Relaxed structures: MnPt3

One point defect at a time was put into MnPt3: Mn vacancy; Pt vacancy. The perfect cell has 32 atoms. Its lattice was held, and the atoms relaxed.

A neutral Mn vacancy in MnPt3 (Pm-3m), 32-atom cell, spin-polarized, relaxed in PBE:
{"group": "Pm-3m", "cell": {"a": 7.856}, "sites": [["Mn", "1b", 0.5, 0.5, 0.5], ["Mn", "3c", 0, 0.5, 0.5], ["Mn", "3d", 0, 0, 0.5], ["Pt", "12i", 0, 0.2477, 0.2477], ["Pt", "12j", 0.2491, 0.2491, 0.5]]}

A neutral Pt vacancy in MnPt3 (Pm-3m), 32-atom cell, spin-polarized, relaxed in PBE:
{"group": "P4/mmm", "cell": {"a": 7.856, "c": 7.856}, "sites": [["Mn", "4j", 0.2443, 0.2443, 0], ["Mn", "4k", 0.2501, 0.2501, 0.5], ["Pt", "1b", 0, 0, 0.5], ["Pt", "1c", 0.5, 0.5, 0], ["Pt", "1d", 0.5, 0.5, 0.5], ["Pt", "2e", 0, 0.5, 0.5], ["Pt", "2f", 0, 0.5, 0], ["Pt", "8s", 0, 0.2457, 0.2466], ["Pt", "8t", 0.2488, 0.5, 0.249]]}
